Relaxed structures: InGaSb2

Biaxial strain was applied to InGaSb2 in the (110) plane. Positive strain is tensile. Indices refer to the conventional cell of the ordered crystal (P-4m2). On the cubic axes of the simpler crystal in which Ga and In aren't told apart, (110) is of the type {100}. The atoms and the rest of the lattice relaxed, so that the only stress is the imposed one.

InGaSb2 (P-4m2), -1.5% biaxial strain in the (110) plane, relaxed in PBE (VASP):
{"group": "C222", "cell": {"a": 6.324, "b": 6.514, "c": 6.347}, "sites": [["Ga", "2b", 0, 0.5, 0], ["In", "2d", 0, 0, 0.5], ["Sb", "4k", 0.25, 0.25, 0.767]]}

InGaSb2 (P-4m2), -3% biaxial strain in the (110) plane, relaxed in PBE (VASP):
{"group": "C222", "cell": {"a": 6.227, "b": 6.604, "c": 6.251}, "sites": [["Ga", "2b", 0, 0.5, 0], ["In", "2d", 0, 0, 0.5], ["Sb", "4k", 0.25, 0.25, 0.7673]]}

InGaSb2 (P-4m2), -4.5% biaxial strain in the (110) plane, relaxed in PBE (VASP):
{"group": "C222", "cell": {"a": 6.131, "b": 6.694, "c": 6.154}, "sites": [["Ga", "2b", 0, 0.5, 0], ["In", "2d", 0, 0, 0.5], ["Sb", "4k", 0.25, 0.25, 0.7676]]}

InGaSb2 (P-4m2), -4.5% biaxial strain in the (110) plane, other dimensions held, relaxed in PBE (VASP):
{"group": "C222", "cell": {"a": 6.131, "b": 6.42, "c": 6.154}, "sites": [["Ga", "2b", 0, 0.5, 0], ["In", "2d", 0, 0, 0.5], ["Sb", "4k", 0.25, 0.25, 0.768]]}
